Monoclinic Ti3Ni3Al2 from first principles

The starting structure is that of Ni3Al (P6_3/mmc), with 1/2 of the Ni replaced by Ti in one ordered arrangement.

Method
The geometry is from PBEsol (420 eV cutoff) under symmetry constraints. Values from the machine-learned potential PET-OMat-S follow a separate relaxation.

Computing times, on virtual CPUs of a shared Intel Xeon (Granite Rapids) server
Method | k-points | One run
PBEsol | 9×9×7 | 4.6 min on 2 CPUs
r2SCAN | 9×9×7 | 4.5 min on 1 CPU
PET-OMat-S | n/a | under 1 s on 1 CPU
One run is the wall time to compute the 8-atom cell from scratch, at fixed geometry with those k-points, plus any analysis of its bands, orbitals and charges, which differs between methods.

The density of states is a broadened average over interpolated bands, and can be 20% or more from the value at the Fermi level itself. The properties listed below are for a state with no moment on Ni. The k-mesh alone can make changes of about 3% in the density of states, so its trend here is hardly resolved.

Properties
Property | PBEsol | PET-OMat-S
Formation energy (eV/atom) | −0.425 | −0.414
Volume per atom (Å³) | 13.28 | 13.80
Bulk modulus (GPa) | n/a | 128
Density of states at E_F (states/eV per atom) | 0.88 | n/a

It has no band gap in PBEsol, and the states at the Fermi level are mainly Ti d and Ni d.

Stability
At 0 K, PET-OMat-S finds no imaginary vibration in a supercell of 64 atoms.

Structure
The crystal is monoclinic, Pm (No. 6), with a = 5.060 Å, b = 4.170 Å, c = 5.301 Å, β = 108.2°. Its sites are Al 1a (0.370, 0, 0.629), 1b (0.648, 1/2, 0.402); Ti 1b (0.119, 1/2, 0.839), 1a (0.364, 0, 0.129), 1a (0.866, 0, 0.135); Ni 1b (0.140, 1/2, 0.336), 1b (0.624, 1/2, 0.893), 1a (0.869, 0, 0.637).